Cubic MgEu4Pt from first principles

The starting structure is that of MgTb4Ir (F-43m), with Tb replaced by Eu, and Ir replaced by Pt.

Method
VASP relaxed the atoms and the lattice in PBE+U, with PBE PAW potentials (Mg, Eu, Pt), a 520 eV cutoff, Gaussian smearing of 0.1 eV, U = 6 eV on Eu f and 3×3×3 k-points along the computed cell's own vectors. The spins are collinear and spin–orbit coupling is left out, so no moment has an orbital part. An atom's moment is the part within a sphere round it, so the atoms' moments needn't add up to the cell's.

Computing times, on virtual CPUs of a shared server
Method | k-points | Work | Runs | Total CPU time
PBE+U (VASP) | 3×3×3 | 1 cell of 24 atoms, relaxed | 2 | 13 h
A total includes any relaxation, mostly from another method's geometry, and further runs for band edges, spin states, other properties or references, whose cells and meshes can differ.

The PBE+U formation energy is against the pure elements, each relaxed by the same method, and has no fitted corrections. In a test on known compounds, such values lay typically 0.05 eV per atom from measured enthalpies, and over 0.18 in one case of ten. It doesn't show whether the crystal is stable against other compounds.

Structure
The crystal is cubic (F-43m). Its 24-atom cell in fractional coordinates:
a, b, c = 10.559, 10.559, 10.559 Å; α, β, γ = 60°, 60°, 60°
Mg 0.0761 0.0761 0.7717
Mg 0.0761 0.0761 0.0761
Mg 0.0761 0.7717 0.0761
Mg 0.7717 0.0761 0.0761
Eu 0.3094 0.3094 0.6906
Eu 0.6906 0.6906 0.3094
Eu 0.4413 0.0587 0.4413
Eu 0.4682 0.8439 0.8439
Eu 0.8439 0.4682 0.8439
Eu 0.4413 0.0587 0.0587
Eu 0.3094 0.6906 0.3094
Eu 0.6906 0.3094 0.3094
Eu 0.6906 0.3094 0.6906
Eu 0.0587 0.4413 0.0587
Eu 0.0587 0.4413 0.4413
Eu 0.0587 0.0587 0.4413
Eu 0.4413 0.4413 0.0587
Eu 0.3094 0.6906 0.6906
Eu 0.8439 0.8439 0.4682
Eu 0.8439 0.8439 0.8439
Pt 0.6402 0.6402 0.0795
Pt 0.6402 0.6402 0.6402
Pt 0.6402 0.0795 0.6402
Pt 0.0795 0.6402 0.6402

Spin moments in μB, in the same order of atoms:
PBE+U: 0.00 0.00 0.00 0.00 6.80 6.80 6.84 6.76 6.76 6.84 6.80 6.80 6.80 6.84 6.84 6.84 6.84 6.80 6.76 6.76 −0.08 −0.08 −0.08 −0.08

Results
Net spin moment of the 24-atom cell: PBE+U gives 118.16 μB
Formation energy: PBE+U gives −0.414 eV/atom
Volume: PBE+U gives 34.68 Å³ per atom

In PBE+U the state given has parallel spins, and no gap or one of under 0.1 eV. Its spins started with sizes of 7 μB on Eu. The crystal was relaxed from a start with parallel spins. No other order was tried, so the true one is left open. The relaxation kept the symmetry of the atoms and their starting spins. Any distortions of under 0.02 Å were then averaged out.